Relaxed structures: Hf2Ti2NbN5

Films of Hf2Ti2NbN5 with (010) faces were cut to different thicknesses. Each has the bulk's composition, and bare surfaces. Indices refer to the conventional cell of the ordered crystal (Imm2). The in-plane lattice was held at the bulk's, and all atoms relaxed.

The (010) surface of Hf2Ti2NbN5 (Imm2), 4.4 Å film, relaxed in PBEsol:
20
Lattice="15.4697 0 0 0 3.0867 0 0 0 15.1901" pbc="T T F"
N 9.265 0 6.278
N 12.446 0 6.271
N 6.067 0 6.372
Hf 7.654 1.543 6.409
Hf 10.884 1.543 6.357
N 0.091 0 6.658
N 3.07 0 6.733
Nb 13.937 1.543 6.653
Ti 1.561 1.543 6.823
Ti 4.638 1.543 6.766
Ti 9.296 0 8.367
Ti 12.373 0 8.424
Nb 6.202 0 8.537
N 7.826 1.543 8.532
N 10.805 1.543 8.457
Hf 3.15 0 8.833
Hf 15.389 0 8.781
N 13.802 1.543 8.818
N 1.53 1.543 8.912
N 4.711 1.543 8.919

The (010) surface of Hf2Ti2NbN5 (Imm2), 6.6 Å film, relaxed in PBEsol:
30
Lattice="15.4697 0 0 0 3.0867 0 0 0 17.3803" pbc="T T F"
N 0.056 0 6.413
N 6.103 0 6.398
N 9.27 0 6.415
N 12.413 0 6.419
N 3.083 0 6.46
Hf 7.679 1.543 6.609
Hf 10.853 1.543 6.617
Ti 1.581 1.543 6.653
Ti 4.618 1.543 6.68
Nb 13.956 1.543 6.684
Hf 0.014 0 8.69
Hf 3.098 0 8.69
Nb 6.154 0 8.69
Ti 9.283 0 8.69
Ti 12.389 0 8.69
N 1.555 1.543 8.69
N 4.626 1.543 8.69
N 7.781 1.543 8.69
N 10.841 1.543 8.69
N 13.871 1.543 8.69
Ti 1.581 1.543 10.727
Ti 4.618 1.543 10.7
Nb 13.956 1.543 10.697
Hf 7.679 1.543 10.771
Hf 10.853 1.543 10.763
N 3.083 0 10.921
N 0.056 0 10.967
N 6.103 0 10.983
N 9.27 0 10.965
N 12.413 0 10.962

The (010) surface of Hf2Ti2NbN5 (Imm2), 8.8 Å film, relaxed in PBEsol:
40
Lattice="15.4697 0 0 0 3.0867 0 0 0 19.5704" pbc="T T F"
N 6.075 0 6.327
N 12.429 0 6.322
N 9.268 0 6.353
N 0.087 0 6.527
Hf 7.653 1.543 6.49
Hf 10.872 1.543 6.483
N 3.067 0 6.6
Ti 4.623 1.543 6.7
Nb 13.955 1.543 6.654
Ti 1.569 1.543 6.754
Ti 12.43 0 8.545
N 10.837 1.543 8.54
Nb 6.153 0 8.582
Ti 9.277 0 8.627
N 7.792 1.543 8.566
N 13.858 1.543 8.748
Hf 3.121 0 8.829
Hf 15.44 0 8.79
N 1.547 1.543 8.8
N 4.644 1.543 8.789
Hf 10.856 1.543 10.741
N 6.123 0 10.822
N 9.282 0 10.77
N 12.379 0 10.781
Hf 7.705 1.543 10.78
Ti 1.542 1.543 10.943
N 0.057 0 11.004
N 3.103 0 11.03
Ti 4.695 1.543 11.025
Nb 13.887 1.543 10.988
Ti 9.303 0 12.817
Nb 6.22 0 12.916
Ti 12.358 0 12.871
N 7.822 1.543 13.044
N 10.802 1.543 12.971
Hf 3.137 0 13.087
Hf 15.388 0 13.08
N 1.533 1.543 13.218
N 4.694 1.543 13.248
N 13.81 1.543 13.243
